Relaxed structures: Fe5CoPt4

Films of Fe5CoPt4 with (110) faces were cut to different thicknesses. Each has the bulk's composition, and bare surfaces. Indices refer to the conventional cell of the ordered crystal (Pmmm). On the tetragonal axes of the simpler crystal in which Co and Pt aren't told apart, (110) is of the type {101}. The in-plane lattice was held at the bulk's, and all atoms relaxed.

The (110) surface of Fe5CoPt4 (Pmmm), 4.3 Å film, spin-polarized, relaxed in PBEsol:
20
Lattice="13.2787 0 0 0 4.5241 0 0 0 15.1555" pbc="T T F"
Fe 0 3.301 6.348
Fe 2.693 3.301 6.367
Fe 5.41 3.301 6.448
Fe 7.869 3.301 6.448
Fe 10.586 3.301 6.367
Pt 1.339 1.039 6.617
Pt 4.046 1.039 6.59
Pt 9.233 1.039 6.59
Pt 11.939 1.039 6.617
Co 6.639 1.039 6.725
Co 6.639 3.301 8.431
Pt 1.339 3.301 8.538
Pt 11.939 3.301 8.538
Pt 4.046 3.301 8.565
Pt 9.233 3.301 8.565
Fe 5.41 1.039 8.708
Fe 7.869 1.039 8.708
Fe 0 1.039 8.807
Fe 2.693 1.039 8.788
Fe 10.586 1.039 8.788

The (110) surface of Fe5CoPt4 (Pmmm), 4.3 Å film, spin-polarized, relaxed in r2SCAN:
20
Lattice="13.6779 0 0 0 4.5198 0 0 0 15.1555" pbc="T T F"
Fe 0 3.298 6.303
Fe 2.676 3.298 6.367
Fe 11.002 3.298 6.367
Fe 5.551 3.298 6.491
Fe 8.127 3.298 6.491
Pt 1.354 1.038 6.614
Pt 4.121 1.038 6.597
Pt 9.557 1.038 6.597
Pt 12.324 1.038 6.614
Co 6.839 1.038 6.709
Co 6.839 3.298 8.447
Pt 1.354 3.298 8.541
Pt 12.324 3.298 8.541
Pt 4.121 3.298 8.559
Pt 9.557 3.298 8.559
Fe 5.551 1.038 8.665
Fe 8.127 1.038 8.665
Fe 2.676 1.038 8.789
Fe 11.002 1.038 8.789
Fe 0 1.038 8.853

The (110) surface of Fe5CoPt4 (Pmmm), 6.5 Å film, spin-polarized, relaxed in PBEsol:
30
Lattice="13.2787 0 0 0 4.5241 0 0 0 17.311" pbc="T T F"
Pt 4.081 0.732 6.512
Pt 9.197 0.732 6.512
Pt 1.353 0.755 6.497
Pt 11.926 0.755 6.497
Fe 0 2.965 6.514
Fe 2.71 2.954 6.52
Fe 10.569 2.954 6.52
Fe 5.426 2.933 6.612
Fe 7.853 2.933 6.612
Co 6.639 0.626 6.678
Fe 0 1.385 8.655
Fe 2.707 1.385 8.655
Fe 5.413 1.385 8.655
Fe 7.865 1.385 8.655
Fe 10.572 1.385 8.655
Pt 1.346 3.648 8.655
Pt 4.056 3.648 8.655
Co 6.639 3.648 8.655
Pt 9.223 3.648 8.655
Pt 11.933 3.648 8.655
Co 6.639 2.145 10.633
Fe 5.426 4.362 10.699
Fe 7.853 4.362 10.699
Pt 1.353 2.015 10.814
Pt 4.081 2.038 10.799
Pt 9.197 2.038 10.799
Pt 11.926 2.015 10.814
Fe 0 4.33 10.797
Fe 2.71 4.341 10.791
Fe 10.569 4.341 10.791

The (110) surface of Fe5CoPt4 (Pmmm), 6.5 Å film, spin-polarized, relaxed in r2SCAN (doubtful: this method may have relaxed the cell to another structure than the given one):
30
Lattice="13.6779 0 0 0 4.5198 0 0 0 17.311" pbc="T T F"
Fe 0 3.487 6.311
Fe 2.676 3.492 6.362
Fe 11.002 3.492 6.362
Pt 1.361 1.237 6.473
Pt 12.317 1.237 6.473
Fe 5.56 3.52 6.525
Fe 8.118 3.52 6.525
Pt 4.136 1.251 6.561
Pt 9.542 1.251 6.561
Co 6.839 1.246 6.698
Fe 0 1.384 8.655
Fe 2.673 1.384 8.655
Fe 5.541 1.384 8.655
Fe 8.137 1.384 8.655
Fe 11.005 1.384 8.655
Pt 1.363 3.644 8.655
Pt 4.1 3.644 8.655
Co 6.839 3.644 8.655
Pt 9.577 3.644 8.655
Pt 12.315 3.644 8.655
Co 6.839 1.522 10.613
Pt 4.136 1.517 10.75
Pt 9.542 1.517 10.75
Pt 1.361 1.531 10.838
Pt 12.317 1.531 10.838
Fe 5.56 3.768 10.786
Fe 8.118 3.768 10.786
Fe 2.676 3.796 10.949
Fe 11.002 3.796 10.949
Fe 0 3.802 11

The (110) surface of Fe5CoPt4 (Pmmm), 8.6 Å film, spin-polarized, relaxed in PBEsol:
40
Lattice="13.2787 0 0 0 4.5241 0 0 0 19.4665" pbc="T T F"
Pt 1.353 0.779 6.496
Pt 4.087 0.761 6.532
Pt 9.192 0.761 6.532
Pt 11.926 0.779 6.496
Fe 0 2.997 6.465
Fe 2.719 2.988 6.48
Fe 10.559 2.988 6.48
Fe 5.441 2.971 6.612
Fe 7.837 2.971 6.612
Co 6.639 0.67 6.705
Pt 1.345 3.602 8.62
Pt 4.059 3.606 8.64
Pt 9.22 3.606 8.64
Pt 11.934 3.602 8.62
Fe 0 1.335 8.66
Fe 2.702 1.338 8.666
Fe 5.428 1.334 8.7
Fe 7.851 1.334 8.7
Fe 10.577 1.338 8.666
Co 6.639 3.59 8.682
Pt 1.345 2.124 10.847
Pt 4.059 2.12 10.827
Co 6.639 2.136 10.784
Pt 9.22 2.12 10.827
Pt 11.934 2.124 10.847
Fe 0 4.391 10.806
Fe 2.702 4.388 10.8
Fe 5.428 4.392 10.767
Fe 7.851 4.392 10.767
Fe 10.577 4.388 10.8
Co 6.639 0.531 12.762
Pt 4.087 0.44 12.934
Pt 9.192 0.44 12.934
Fe 5.441 2.755 12.854
Fe 7.837 2.755 12.854
Pt 1.353 0.423 12.971
Pt 11.926 0.423 12.971
Fe 0 2.729 13.002
Fe 2.719 2.738 12.986
Fe 10.559 2.738 12.986
